Relaxed structures: LuTaO4

In LuTaO4, one Lu atom in 4 was replaced by Pd, Ce or Ir. All runs used one cell of 24 atoms, in which the atoms and the lattice relaxed.

Pd substituting for Lu in LuTaO4 (C2/c), 1 in 4, spin-polarized, relaxed in HSE06:
24
Lattice="-0.1689 -5.4748 -3.7926 -0.1689 5.4748 -3.7926 6.8483 0 0.0434" pbc="T T T"
O 4.023 -0.35 -6.68
O 0.522 -0.35 -6.562
Ta 2.273 1.068 -6.621
O 2.032 -2.251 -5.076
O 5.477 3.143 -4.914
O 2.353 0.355 -4.784
Lu 0.662 4.039 -4.768
Lu 4.052 -1.436 -4.681
Ta 0.593 -1.065 -4.748
O 5.757 0.351 -4.641
O 6.085 -2.332 -4.492
O 2.682 3.223 -4.373
O 0.507 2.168 -3.184
O 3.82 -3.185 -3.134
O 0.548 -0.466 -2.936
Lu 5.866 -3.99 -2.806
Ta 5.866 1.028 -2.806
Pd 2.441 1.889 -2.828
O 4.335 -0.466 -2.72
O 1.063 -3.185 -2.523
O 4.375 2.168 -2.473
O 5.975 0.351 -0.972
Ta 4.29 -1.065 -0.909
O 2.53 0.355 -0.873

Pd substituting for Lu in LuTaO4 (C2/c), 1 in 4, spin-polarized, relaxed in PBEsol:
24
Lattice="-0.1577 -5.4382 -3.7667 -0.1577 5.4382 -3.7667 6.8411 0 0.0233" pbc="T T T"
O 4.03 -0.339 -6.641
Ta 2.289 1.073 -6.583
O 0.549 -0.339 -6.525
O 2.054 -2.243 -5.031
O 5.492 3.093 -4.893
Lu 4.067 -1.426 -4.668
Ta 0.606 -1.068 -4.71
O 2.379 0.362 -4.731
Lu 0.67 4.012 -4.731
O 5.754 0.335 -4.64
O 6.086 -2.346 -4.483
O 2.682 3.195 -4.368
O 0.514 2.171 -3.186
O 3.835 -3.144 -3.124
O 0.559 -0.455 -2.905
Lu 5.868 -3.969 -2.805
Ta 5.868 1.034 -2.805
Pd 2.447 1.855 -2.816
O 4.335 -0.455 -2.728
O 1.06 -3.144 -2.509
O 4.38 2.171 -2.446
O 5.982 0.335 -0.97
Ta 4.288 -1.068 -0.922
O 2.516 0.362 -0.901

Pd substituting for Lu in LuTaO4 (C2/c), 1 in 4, spin-polarized, relaxed in r2SCAN:
24
Lattice="-0.1612 -5.463 -3.7783 -0.1612 5.463 -3.7783 6.8644 0 0.0287" pbc="T T T"
O 4.047 -0.35 -6.666
Ta 2.292 1.083 -6.601
O 0.538 -0.35 -6.537
O 2.056 -2.249 -5.043
O 5.507 3.121 -4.909
O 2.387 0.365 -4.76
Lu 4.073 -1.428 -4.676
Ta 0.604 -1.08 -4.728
Lu 0.672 4.035 -4.749
O 5.766 0.345 -4.64
O 6.103 -2.342 -4.487
O 2.69 3.214 -4.381
O 0.506 2.179 -3.187
O 3.845 -3.168 -3.13
O 0.566 -0.46 -2.924
Lu 5.885 -3.991 -2.809
Ta 5.885 1.036 -2.809
Pd 2.453 1.858 -2.823
O 4.34 -0.46 -2.722
O 1.062 -3.168 -2.516
O 4.4 2.179 -2.459
O 6.005 0.345 -0.977
Ta 4.302 -1.08 -0.918
O 2.52 0.365 -0.886

Pd substituting for Lu in LuTaO4 (C2/c), 1 in 4, spin-polarized, relaxed in r2SCAN+D3(BJ)-ATM:
24
Lattice="-0.1589 -5.4449 -3.7699 -0.1589 5.4449 -3.7699 6.8565 0 0.0249" pbc="T T T"
O 4.044 -0.346 -6.653
Ta 2.293 1.083 -6.588
O 0.542 -0.346 -6.523
O 2.057 -2.247 -5.03
O 5.504 3.104 -4.896
Lu 4.071 -1.423 -4.669
Ta 0.607 -1.079 -4.716
O 2.388 0.365 -4.747
Lu 0.674 4.022 -4.737
O 5.76 0.341 -4.634
O 6.098 -2.341 -4.485
O 2.688 3.198 -4.376
O 0.51 2.176 -3.183
O 3.843 -3.152 -3.122
O 0.569 -0.455 -2.917
Lu 5.88 -3.978 -2.806
Ta 5.88 1.037 -2.806
Pd 2.452 1.847 -2.818
O 4.335 -0.455 -2.72
O 1.061 -3.152 -2.514
O 4.394 2.176 -2.453
O 6 0.341 -0.978
Ta 4.297 -1.079 -0.92
O 2.516 0.365 -0.889

Ir substituting for Lu in LuTaO4 (C2/c), 1 in 4, relaxed in HSE06:
24
Lattice="-0.1731 -5.4498 -3.7328 -0.1731 5.4498 -3.7328 6.915 0 0.0485" pbc="T T T"
O 3.981 -0.325 -6.569
O 0.599 -0.325 -6.459
Ta 2.29 1.08 -6.514
O 2.076 -2.229 -5.067
O 5.501 3.105 -4.828
Ta 0.612 -1.082 -4.654
Lu 0.637 4 -4.666
Lu 4.116 -1.45 -4.63
O 5.832 0.308 -4.592
O 2.387 0.44 -4.603
O 6.167 -2.344 -4.419
O 2.677 3.22 -4.229
O 3.847 -3.152 -3.071
O 0.473 2.149 -3.149
O 0.54 -0.489 -2.869
Lu 5.921 -3.962 -2.757
Ta 5.921 1.027 -2.757
Ir 2.463 1.855 -2.781
O 4.387 -0.489 -2.694
O 1.079 -3.152 -2.492
O 4.454 2.149 -2.413
O 2.539 0.44 -0.96
Ta 4.315 -1.082 -0.909
O 6.009 0.308 -0.922

Ir substituting for Lu in LuTaO4 (C2/c), 1 in 4, relaxed in PBEsol:
24
Lattice="-0.1618 -5.4194 -3.7138 -0.1618 5.4194 -3.7138 6.8926 0 0.0283" pbc="T T T"
O 3.979 -0.315 -6.539
Ta 2.302 1.078 -6.489
O 0.624 -0.315 -6.438
O 2.086 -2.226 -5.045
O 5.501 3.062 -4.814
Lu 4.124 -1.443 -4.625
Ta 0.626 -1.076 -4.625
O 5.82 0.291 -4.6
O 2.398 0.445 -4.557
Lu 0.641 3.976 -4.638
O 6.156 -2.358 -4.421
O 2.679 3.194 -4.218
O 0.491 2.145 -3.157
O 3.85 -3.116 -3.071
Lu 5.91 -3.941 -2.761
O 0.546 -0.477 -2.838
Ta 5.91 1.027 -2.761
Ir 2.463 1.836 -2.775
O 4.38 -0.477 -2.711
O 1.077 -3.116 -2.479
O 4.436 2.145 -2.393
O 2.528 0.445 -0.993
Ta 4.301 -1.076 -0.924
O 5.999 0.291 -0.921

Ir substituting for Lu in LuTaO4 (C2/c), 1 in 4, relaxed in r2SCAN:
24
Lattice="-0.1682 -5.4427 -3.7291 -0.1682 5.4427 -3.7291 6.9173 0 0.0391" pbc="T T T"
O 3.998 -0.327 -6.569
O 0.601 -0.327 -6.454
Ta 2.3 1.087 -6.511
O 2.087 -2.232 -5.053
O 5.517 3.088 -4.834
Lu 0.644 4.002 -4.664
Lu 4.124 -1.44 -4.63
Ta 0.615 -1.091 -4.649
O 5.826 0.306 -4.597
O 2.408 0.439 -4.599
O 6.168 -2.354 -4.42
O 2.681 3.21 -4.24
O 0.475 2.161 -3.16
O 3.859 -3.142 -3.075
O 0.553 -0.482 -2.867
Lu 5.927 -3.967 -2.763
Ta 5.927 1.035 -2.763
Ir 2.468 1.846 -2.782
O 4.383 -0.482 -2.697
O 1.077 -3.142 -2.489
O 4.46 2.161 -2.404
O 2.528 0.439 -0.965
Ta 4.321 -1.091 -0.916
O 6.027 0.306 -0.928

Ir substituting for Lu in LuTaO4 (C2/c), 1 in 4, relaxed in r2SCAN+D3(BJ)-ATM:
24
Lattice="-0.1662 -5.4265 -3.7217 -0.1662 5.4265 -3.7217 6.9087 0 0.0358" pbc="T T T"
O 3.995 -0.324 -6.558
Ta 2.3 1.086 -6.5
O 0.605 -0.324 -6.441
O 2.088 -2.229 -5.041
O 5.514 3.073 -4.823
Lu 0.645 3.992 -4.654
Lu 4.121 -1.435 -4.623
Ta 0.617 -1.091 -4.639
O 5.82 0.302 -4.591
O 2.409 0.437 -4.588
O 6.161 -2.354 -4.418
O 2.678 3.197 -4.236
O 0.478 2.158 -3.158
O 3.856 -3.127 -3.068
O 0.554 -0.478 -2.86
Lu 5.92 -3.956 -2.76
Ta 5.92 1.036 -2.76
Ir 2.466 1.837 -2.778
O 4.379 -0.478 -2.695
O 1.076 -3.127 -2.488
O 4.454 2.158 -2.398
O 2.524 0.437 -0.968
Ta 4.316 -1.091 -0.917
O 6.021 0.302 -0.929
